BaNi2GaSi (I4mm)

BaNi2GaSi was built from BaNi2GeSn (I4mm; itself made from CeNi2Ge2 by substitution) by replacing Sn by Si, then replacing Ge by Ga.

Method
Structure relaxed by PBE in the program VASP. Relaxed separately: the machine-learned potential MACE-MPA-0.

Computing times, on virtual CPUs of a shared server
Method | k-points | One run
PBE (VASP) | 9×9×9 | 1.7 min on 1 CPU
LAK (VASP) | 9×9×9 | 3.7 min on 4 CPUs
MACE-MPA-0 | n/a | under 1 s on 1 CPU
One run is the wall time to compute the 5-atom cell from scratch, at fixed geometry with those k-points, plus any analysis of its bands, orbitals and charges, which differs between methods.

A machine-learned potential finds that this structure, once disturbed, distorts and gains at least 24 meV per atom. The density of states is a broadened average over interpolated bands, and can be 20% or more from the value at the Fermi level itself. The properties listed below are for a state with no moment on Ni.

Structure
The crystal is tetragonal (I4mm). Its primitive cell in extended XYZ format, in Å:
5
Lattice="2.9784 0 2.9784 2.9784 0 -2.9784 -2.9784 5.7231 0" pbc="T T T"
Ni 1.489 2.935 -1.489
Ni 1.489 2.935 1.489
Ga 2.978 1.81 0
Si 0 3.806 0
Ba 2.978 5.684 0

Properties
Property | PBE | MACE-MPA-0
Formation energy (eV/atom) | −0.433 | −0.436
Volume per atom (Å³) | 20.31 | 20.55
Bulk modulus (GPa) | n/a | 48
Density of states at E_F (states/eV per atom) | 0.50 | n/a

It has no band gap in PBE, and the states at the Fermi level are mainly Ni d. Local-orbital LDA in the program SIESTA disagrees on the volume per atom, giving 18.17 Å³.

Stability
At 0 K, MACE-MPA-0 finds no imaginary vibration in a supercell of 40 atoms.